Relaxed structures: Bi3SbTe6

Biaxial strain was applied to Bi3SbTe6 in the (0001) plane. Positive strain is tensile. The atoms and the rest of the lattice relaxed, so that the only stress is the imposed one.

Bi3SbTe6 (R3m), -0.8% biaxial strain in the (0001) plane, relaxed in PBE+D3(BJ) (VASP):
{"group": "R3m", "cell": {"a": 4.324, "c": 60.834}, "sites": [["Bi", "3a", 0, 0, 0.2], ["Bi", "3a", 0, 0, 0.3011], ["Bi", "3a", 0, 0, 0.7992], ["Sb", "3a", 0, 0, 0.6999], ["Te", "3a", 0, 0, 0.0015], ["Te", "3a", 0, 0, 0.1035], ["Te", "3a", 0, 0, 0.3943], ["Te", "3a", 0, 0, 0.4996], ["Te", "3a", 0, 0, 0.6053], ["Te", "3a", 0, 0, 0.8957]]}

Bi3SbTe6 (R3m), -1.6% biaxial strain in the (0001) plane, relaxed in PBE+D3(BJ) (VASP):
{"group": "R3m", "cell": {"a": 4.289, "c": 61.352}, "sites": [["Bi", "3a", 0, 0, 0.2007], ["Bi", "3a", 0, 0, 0.6989], ["Bi", "3a", 0, 0, 0.8], ["Sb", "3a", 0, 0, 0.3002], ["Te", "3a", 0, 0, 0.1043], ["Te", "3a", 0, 0, 0.3948], ["Te", "3a", 0, 0, 0.5004], ["Te", "3a", 0, 0, 0.6058], ["Te", "3a", 0, 0, 0.8965], ["Te", "3a", 0, 0, 0.9985]]}

Bi3SbTe6 (R3m), -2.4% biaxial strain in the (0001) plane, relaxed in PBE+D3(BJ) (VASP):
{"group": "R3m", "cell": {"a": 4.254, "c": 61.891}, "sites": [["Bi", "3a", 0, 0, 0.2007], ["Bi", "3a", 0, 0, 0.6989], ["Bi", "3a", 0, 0, 0.8001], ["Sb", "3a", 0, 0, 0.3002], ["Te", "3a", 0, 0, 0.1043], ["Te", "3a", 0, 0, 0.3947], ["Te", "3a", 0, 0, 0.5004], ["Te", "3a", 0, 0, 0.6058], ["Te", "3a", 0, 0, 0.8965], ["Te", "3a", 0, 0, 0.9985]]}

Bi3SbTe6 (R3m), -2.4% biaxial strain in the (0001) plane, other dimensions held, relaxed in PBE+D3(BJ) (VASP):
{"group": "R3m", "cell": {"a": 4.254, "c": 60.309}, "sites": [["Bi", "3a", 0, 0, 0.201], ["Bi", "3a", 0, 0, 0.6992], ["Bi", "3a", 0, 0, 0.7997], ["Sb", "3a", 0, 0, 0.2998], ["Te", "3a", 0, 0, 0.1035], ["Te", "3a", 0, 0, 0.3955], ["Te", "3a", 0, 0, 0.5004], ["Te", "3a", 0, 0, 0.605], ["Te", "3a", 0, 0, 0.8974], ["Te", "3a", 0, 0, 0.9985]]}
